Relaxed structures: KLaSiSe4

One point defect at a time was put into KLaSiSe4: Se-on-Si antisite; Se vacancy (site 1 of 4); Se vacancy (site 2 of 4). The perfect cell has 28 atoms. Its lattice was held, and the atoms relaxed.

KLaSiSe4 (P21), relaxed in HSE06:
{"group": "P2_1", "cell": {"a": 6.886, "b": 7.047, "c": 9.139, "beta": 107.27}, "sites": [["K", "2a", 0.2372, 0.5022, 0.4356], ["La", "2a", 0.2692, 0.5143, 0.9481], ["Se", "2a", 0.0872, 0.9802, 0.3389], ["Se", "2a", 0.0948, 0.9377, 0.9328], ["Se", "2a", 0.4769, 0.2483, 0.2151], ["Se", "2a", 0.4813, 0.2466, 0.7687], ["Si", "2a", 0.282, 0.9818, 0.181]]}

A neutral Se-on-Si antisite in KLaSiSe4 (P21), 28-atom cell, relaxed in HSE06:
28
Lattice="4.1168 0 8.7528 -6.8855 7.0465 -0.0435 -6.8855 -7.0465 -0.0435" pbc="T T T"
La -8.871 -3.51 0.28
Se -0.896 -0.386 0.545
La -8.809 3.694 0.453
Se -7.623 -0.577 0.582
Se -5.514 -3.411 1.511
Si -5.391 3.483 1.564
Se -11.017 -1.697 1.745
Se -10.918 1.827 1.897
Se -3.927 1.805 2.033
Se -3.905 -1.6 2.086
Se -7.36 -3.748 2.977
Se -7.149 3.467 2.965
K 0.402 -0.087 3.801
K -6.431 0.123 3.82
K -3.205 -3.423 4.865
K -3.292 3.461 4.965
Se -9.4 -0.37 5.624
Se -2.369 -0.073 5.829
Se -5.658 -1.772 6.637
Se 1.358 1.683 6.737
Se 1.107 -1.85 6.787
Se -5.404 1.728 6.954
Si 2.623 -0.176 7.104
Si -4.15 -0.156 7.179
Se -2.145 -4.266 7.787
La -7.739 0.095 8.114
Se -1.892 3.101 8.164
La -0.702 0.124 8.358

A neutral Se-on-Si antisite in KLaSiSe4 (P21), 28-atom cell, relaxed in PBEsol:
28
Lattice="3.9609 0 8.5669 -6.7395 6.9244 0.012 -6.7395 -6.9244 0.012" pbc="T T T"
La -8.742 -3.396 0.442
La -8.632 3.558 0.453
Se -7.553 -0.438 0.609
Se -0.844 -0.374 0.602
Si -5.299 3.354 1.614
Se -5.354 -3.581 1.658
Se -10.799 -1.691 1.947
Se -3.875 -1.613 1.939
Se -10.341 1.576 1.991
Se -3.848 1.649 2.043
Se -7.063 3.342 2.997
Se -7.353 -3.503 3.102
K -6.374 0.003 3.741
K 0.387 0.035 3.736
K -3.154 -3.424 4.804
K -3.312 3.469 4.87
Se -9.186 -0.172 5.612
Se -2.416 -0.122 5.617
Se -5.671 -1.804 6.542
Se 1.033 -1.802 6.577
Se 1.271 1.745 6.623
Se -5.453 1.742 6.701
Si -4.189 -0.13 6.99
Si 2.53 -0.121 6.975
Se -2.057 -4.028 7.837
Se -1.867 3.106 7.971
La -7.55 0.047 8.131
La -0.801 0.107 8.137

A neutral Se-on-Si antisite in KLaSiSe4 (P21), 28-atom cell, relaxed in r2SCAN:
28
Lattice="4.0949 0 8.6332 -6.8752 7.0451 -0.0306 -6.8752 -7.0451 -0.0306" pbc="T T T"
La -8.888 -3.461 0.396
La -8.814 3.64 0.419
Se -7.683 -0.462 0.559
Se -0.841 -0.371 0.572
Se -5.463 -3.617 1.63
Si -5.422 3.416 1.566
Se -11.049 -1.756 1.838
Se -3.965 -1.647 1.941
Se -10.634 1.651 1.957
Se -3.97 1.725 2.015
Se -7.187 3.408 2.951
Se -7.475 -3.646 3.076
K -6.487 0.012 3.726
K 0.395 0.011 3.752
K -3.181 -3.476 4.81
K -3.343 3.536 4.865
Se -9.338 -0.194 5.58
Se -2.425 -0.129 5.648
Se -5.688 -1.803 6.55
Se 1.148 -1.804 6.623
Se -5.458 1.736 6.731
Se 1.385 1.738 6.679
Si -4.203 -0.143 7.013
Si 2.643 -0.128 7.019
Se -2.031 -4.071 7.849
Se -1.899 3.138 8.008
La -7.662 0.074 8.097
La -0.766 0.114 8.169

A neutral Se vacancy (site 1 of 4) in KLaSiSe4 (P21), 28-atom cell, relaxed in HSE06:
27
Lattice="4.1168 0 8.7528 -6.8855 7.0465 -0.0435 -6.8855 -7.0465 -0.0435" pbc="T T T"
La -8.712 -3.514 0.274
La -9.045 3.633 0.52
Se -7.666 -0.536 0.552
Se -0.882 -0.271 0.607
Si -5.772 -3.609 1.457
Si -5.389 3.425 1.529
Se -10.947 -1.8 1.731
Se -4.352 -1.773 1.865
Se -4.187 -5.262 2.01
Se -3.868 1.777 1.975
Se -7.158 3.461 2.938
K 0.572 -0.272 3.821
K -6.346 0.247 3.825
K -3.197 -3.471 4.855
K -3.264 3.49 4.999
Se -9.313 -0.265 5.706
Se -2.407 -0.08 5.761
Se -5.66 -1.801 6.662
Se 1.191 -1.808 6.797
Se 1.425 1.733 6.756
Se -5.429 1.729 6.908
Si -4.171 -0.155 7.148
Si 2.682 -0.126 7.155
Se -1.826 -3.955 7.877
La -7.669 0.134 8.224
Se -2.032 3.063 8.185
La -0.751 0.113 8.3

A neutral Se vacancy (site 1 of 4) in KLaSiSe4 (P21), 28-atom cell, relaxed in PBEsol:
27
Lattice="3.9609 0 8.5669 -6.7395 6.9244 0.012 -6.7395 -6.9244 0.012" pbc="T T T"
La -8.535 -3.506 0.335
Se -7.512 -0.535 0.638
Se -0.902 -0.161 0.619
La -8.879 3.554 0.593
Si -5.631 -3.555 1.531
Si -5.269 3.366 1.579
Se -10.652 -1.753 1.838
Se -4.221 -1.713 1.951
Se -3.76 1.696 2.01
Se -10.786 1.697 2.066
Se -7.029 3.418 3.002
K 0.52 -0.247 3.731
K -6.254 0.232 3.804
K -3.158 -3.419 4.804
K -3.229 3.438 4.929
Se -9.162 -0.231 5.617
Se -2.405 -0.093 5.628
Se 1.263 1.743 6.543
Se -5.654 -1.819 6.565
Se 1.073 -1.817 6.633
Se -5.413 1.723 6.784
Si -4.158 -0.165 7.033
Si 2.541 -0.101 6.958
Se -1.798 -3.844 7.748
Se -2.062 3.029 8.036
La -7.564 0.112 8.144
La -0.792 0.083 8.164

A neutral Se vacancy (site 1 of 4) in KLaSiSe4 (P21), 28-atom cell, relaxed in r2SCAN:
27
Lattice="4.0949 0 8.6332 -6.8752 7.0451 -0.0306 -6.8752 -7.0451 -0.0306" pbc="T T T"
La -8.702 -3.522 0.301
La -9.027 3.616 0.533
Se -7.675 -0.496 0.572
Se -0.882 -0.234 0.608
Si -5.741 -3.622 1.509
Si -5.382 3.42 1.549
Se -10.926 -1.804 1.779
Se -4.322 -1.778 1.9
Se -11.029 1.756 1.999
Se -3.872 1.758 1.989
Se -7.153 3.453 2.959
K 0.52 -0.245 3.76
K -6.371 0.217 3.774
K -3.184 -3.49 4.802
K -3.264 3.506 4.925
Se -9.311 -0.233 5.603
Se -2.416 -0.1 5.646
Se -5.668 -1.819 6.559
Se 1.391 1.736 6.633
Se 1.185 -1.816 6.675
Se -5.444 1.726 6.775
Si -4.186 -0.157 7.03
Si 2.661 -0.117 7.028
Se -1.827 -3.92 7.797
La -7.665 0.125 8.131
Se -2.031 3.096 8.068
La -0.767 0.095 8.191

A neutral Se vacancy (site 2 of 4) in KLaSiSe4 (P21), 28-atom cell, relaxed in HSE06:
27
Lattice="4.1168 0 8.7528 -6.8855 7.0465 -0.0435 -6.8855 -7.0465 -0.0435" pbc="T T T"
La -8.918 -3.453 0.387
Se -7.671 -0.411 0.585
Se -0.813 -0.359 0.605
La -8.777 3.622 0.595
Si -5.767 3.457 1.245
Si -5.437 -3.65 1.617
Se -11.156 -1.825 1.636
Se -4.178 1.779 1.705
Se -4.148 -1.81 2.012
Se -10.853 1.717 1.999
Se -7.266 -3.7 2.913
Se -7.187 3.472 3.101
K 0.448 -0.08 3.801
K -6.435 0.129 3.761
K -3.474 3.512 4.61
K -3.156 -3.563 4.94
Se -9.292 -0.131 5.732
Se -2.38 -0.1 5.797
Se -5.661 -1.753 6.665
Se 1.328 -1.891 6.778
Se 1.362 1.686 6.838
Se -5.324 1.798 6.922
Si -4.153 -0.127 7.169
Si 2.701 -0.124 7.183
Se -1.86 -3.804 8.16
La -7.608 0.186 8.226
La -0.693 -0.207 8.28

A neutral Se vacancy (site 2 of 4) in KLaSiSe4 (P21), 28-atom cell, relaxed in PBEsol:
27
Lattice="3.9609 0 8.5669 -6.7395 6.9244 0.012 -6.7395 -6.9244 0.012" pbc="T T T"
La -8.717 -3.4 0.464
Se -0.811 -0.346 0.622
La -8.61 3.511 0.631
Se -7.556 -0.318 0.664
Si -5.612 3.367 1.261
Si -5.295 -3.572 1.68
Se -10.881 -1.77 1.736
Se -4.016 1.7 1.771
Se -3.987 -1.744 2.072
Se -10.589 1.635 2.082
Se -7.112 -3.615 2.994
Se -7.032 3.397 3.122
K 0.423 -0.084 3.734
K -6.298 0.109 3.756
K -3.407 3.46 4.581
K -3.128 -3.52 4.892
Se -9.174 -0.094 5.636
Se -2.398 -0.127 5.651
Se 1.187 -1.893 6.607
Se -5.665 -1.78 6.568
Se 1.195 1.702 6.674
Se -5.347 1.793 6.747
Si -4.165 -0.127 7.033
Si 2.545 -0.107 7.006
Se -1.854 -3.668 8.018
La -7.519 0.172 8.131
La -0.759 -0.211 8.154

A neutral Se vacancy (site 2 of 4) in KLaSiSe4 (P21), 28-atom cell, relaxed in r2SCAN:
27
Lattice="4.0949 0 8.6332 -6.8752 7.0451 -0.0306 -6.8752 -7.0451 -0.0306" pbc="T T T"
La -8.901 -3.465 0.408
Se -7.681 -0.345 0.6
Se -0.825 -0.324 0.606
La -8.767 3.595 0.599
Si -5.737 3.437 1.254
Si -5.423 -3.643 1.64
Se -11.126 -1.829 1.667
Se -4.152 1.755 1.732
Se -4.122 -1.81 2.035
Se -10.845 1.701 2.022
Se -7.25 -3.686 2.942
Se -7.177 3.457 3.1
K -6.432 0.113 3.732
K 0.439 -0.094 3.755
K -3.422 3.5 4.592
K -3.157 -3.569 4.896
Se -9.301 -0.122 5.625
Se -2.4 -0.091 5.676
Se -5.665 -1.772 6.562
Se 1.31 -1.894 6.654
Se 1.325 1.693 6.706
Se -5.368 1.795 6.779
Si -4.176 -0.118 7.048
Si 2.67 -0.114 7.055
Se -1.865 -3.759 8.052
La -7.618 0.175 8.127
La -0.718 -0.212 8.174
